Orthorhombic CuGeTe from first principles

CuGeTe was derived from PdGeTe (Pmn21) by replacing Pd by Cu.

How was it computed?
r2SCAN: meta-GGA DFT, gave the structure
HSE06: hybrid DFT, relaxed for itself

Computing times, on virtual CPUs of a shared AMD EPYC server
Method | k-points | One run
r2SCAN | 9×7×6 | 90 s on 1 CPU
r2SCAN+SOC | 9×7×6 | 1.7 min on 2 CPUs
HSE06 | 7×6×5 | 72 s on 4 CPUs
HISS+SOC | 7×6×5 | 3.5 min on 16 CPUs
One run is the wall time to compute the 6-atom cell from scratch, at fixed geometry with those k-points, plus any analysis of its bands, orbitals and charges, which differs between methods.

The plasma energy is the unscreened one, from the bands' slopes on the Fermi surface, which was sampled on a fine grid of its own, and not on the k-mesh. It is not the plasmon's energy, which is shifted by transitions between bands. Among metals that have been measured, Drude fits to optical data mostly come within 10% of such values for simple and noble metals. They are up to about 40% lower for transition metals and their compounds, and lower still for strongly correlated ones. The mean over directions is a root mean square. The resistivity is only the part that phonons cause in a perfect, ordered crystal, by the Boltzmann equation with harmonic phonons and no thermal expansion. In tests, half of 74 compounds measured 1.1 to 2 times r2SCAN's value, or 1.2 to 2.1 times PBEsol's, in part from their defects. A quarter measured more, carbides often several times as much, and a few about a third less than was computed. The mean over directions is the inverse of the mean conductivity, and is near a polycrystal's value. HSE06 tends to make a metal's bands too wide and its moments too large, so a GGA is often nearer to measurement.

Where are the atoms?
Orthorhombic, Pmn21 (No. 31), with a = 3.969 Å, b = 5.031 Å, c = 6.365 Å
Ge 2a (0, 0.031, 0.359)
Cu 2a (0, 0.228, 0.996)
Te 2a (0, 0.463, 0.623)

What does the calculation predict?
Property | Method and value
Formation energy (eV/atom) | r2SCAN gives 0.111, HSE06 gives 0.109
Volume per atom (Å³) | r2SCAN gives 21.18, HSE06 gives 21.37
Resistivity from phonons at 300 K (mean over directions), in μΩ cm | r2SCAN gives 34.5
Drude plasma energy (mean over directions), in eV | r2SCAN gives 4.75

It has no band gap in r2SCAN. It has none in HSE06 or HISS+SOC either.

What is known of its stability?
At 0 K, r2SCAN finds no imaginary vibration in a supercell of 72 atoms. In r2SCAN it is unstable against its elements.